Computed properties of Cr2ZnN (P63/mmc)

Cr2ZnN was built from Ti2ZnN (P63/mmc) by replacing Ti by Cr.

Our DFT code relaxed the cell in r2SCAN, with our DFT code's soft PAW datasets, plane waves to 500 eV, Gaussian smearing of 0.1 eV. A copy was also relaxed with the hybrid HSE06 (our DFT code) and PBEsol (our DFT code).

Computing times, on virtual CPUs of a shared AMD EPYC server
Method | k-points | One run
r2SCAN (our DFT code) | 13×13×3 | 28 s on 1 CPU
PBEsol (our DFT code) | 13×13×3 | 27 s on 1 CPU
LAK (VASP) | 13×13×3 | not given
MS0 (VASP) | 13×13×3 | not given
HSE06 (our DFT code) | 11×11×3 | 32 s on 4 CPUs
RPA@r2SCAN (VASP) | n/a | not given
One run is the wall time to compute the 8-atom cell from scratch, at fixed geometry with those k-points, plus any analysis of its bands, orbitals and charges, which differs between methods. The RPA's time for a cell covers about twenty starts of its program, on the primitive cell and several k-meshes, which count as one run.

r2SCAN: This metal's shear constants change too much with the k-mesh or smearing to give. The properties listed below are for a state with no moment on Cr. HSE06 tends to make a metal's bands too wide and its moments too large, so a GGA is often nearer to measurement. The density of states is a broadened average over interpolated bands, and can be 20% or more from the value at the Fermi level itself.

The crystal is hexagonal (P63/mmc). Its primitive cell in JSON:
{"lattice_angstrom": [[2.7418, 0.0, 0.0], [-1.3709, 2.3745, 0.0], [0.0, 0.0, 13.0117]], "species": ["N", "N", "Cr", "Cr", "Cr", "Cr", "Zn", "Zn"], "fractional": [[0.0, 0.0, 0.0], [0.0, 0.0, 0.5], [0.3333, 0.6667, 0.5851], [0.6667, 0.3333, 0.4149], [0.6667, 0.3333, 0.0851], [0.3333, 0.6667, 0.9149], [0.3333, 0.6667, 0.25], [0.6667, 0.3333, 0.75]]}

Property | r2SCAN | HSE06 | PBEsol
Formation energy (eV/atom) | −0.105 | 0.419 | −0.318
Volume per atom (Å³) | 10.59 | 10.60 | 10.48
Bulk modulus (GPa) | 148 | 195 | 170
Density of states at E_F (states/eV per atom) | 0.68 | 0.42 | 0.66
Shear modulus (GPa) | n/a | 125 | 102
Debye temperature from elasticity (K) | n/a | 626 | 566

It has no band gap in r2SCAN, and the states at the Fermi level are mainly Cr d. It has none in HSE06 either.

At 0 K, PBEsol finds no imaginary vibration at the zone centre. The RPA's numerical error is about 5 meV per atom in a crystal with a clear gap and 15 in one without, or at times three times that, so it doesn't resolve smaller differences. Its formation energies count from magnetic elements whose own energies can be 0.1 to 0.2 eV per atom off. In RPA@r2SCAN (VASP), at the r2SCAN geometry, this crystal's formation energy from the elements is −0.242 eV/atom.